RuCo2NiSi8 (R3m)

The starting structure is that of CoSi2 (Fm-3m), with 1/4 of the Co replaced by Ru and 1/4 of the Co replaced by Ni in one ordered arrangement.

How was it computed?
We optimised the atoms and lattice with plane-wave PBE in VASP, keeping the symmetry. For comparison we relaxed it with the machine-learned potential PET-OMat-S.

Computing times, on virtual CPUs of a shared server
Method | k-points | One run
PBE (VASP) | 10×10×10 | 3.6 min on 4 CPUs
PET-OMat-S | n/a | under 1 s on 1 CPU
One run is the wall time to compute the 12-atom cell from scratch, at fixed geometry with those k-points, plus any analysis of its bands, orbitals and charges, which differs between methods.

A machine-learned potential finds that this structure, once disturbed, distorts and gains at least 8 meV per atom. The density of states is a broadened average over interpolated bands, and can be 20% or more from the value at the Fermi level itself. The properties listed below are for a state with no moment on Co or Ni.

Where are the atoms?
{"space_group": "R3m (No. 160, hexagonal axes)", "abc_angstrom": [3.808, 3.808, 38.667], "angles": [90, 90, 120], "sites": [["Si", "3a", 0, 0, 0.0573], ["Si", "3a", 0, 0, 0.6852], ["Si", "3a", 0, 0, 0.8155], ["Si", "3a", 0, 0, 0.445], ["Si", "3a", 0, 0, 0.563], ["Si", "3a", 0, 0, 0.1901], ["Si", "3a", 0, 0, 0.3092], ["Si", "3a", 0, 0, 0.9352], ["Co", "3a", 0, 0, 0.5033], ["Co", "3a", 0, 0, 0.2504], ["Ni", "3a", 0, 0, 0.9966], ["Ru", "3a", 0, 0, 0.7491]]}

What does the calculation predict?
Method | Formation energy (eV/atom) | Volume per atom (Å³) | Bulk modulus (GPa) | Density of states within 0.4 eV of E_F (states/eV per atom)
PBE | −0.400 | 13.49 | n/a | 0.32
PET-OMat-S | −0.388 | 13.53 | 150 | n/a

It has no band gap in PBE.

What is known of its stability?
At 0 K, PET-OMat-S finds it unstable, with imaginary vibration in a supercell of 48 atoms (down to 128i cm⁻¹).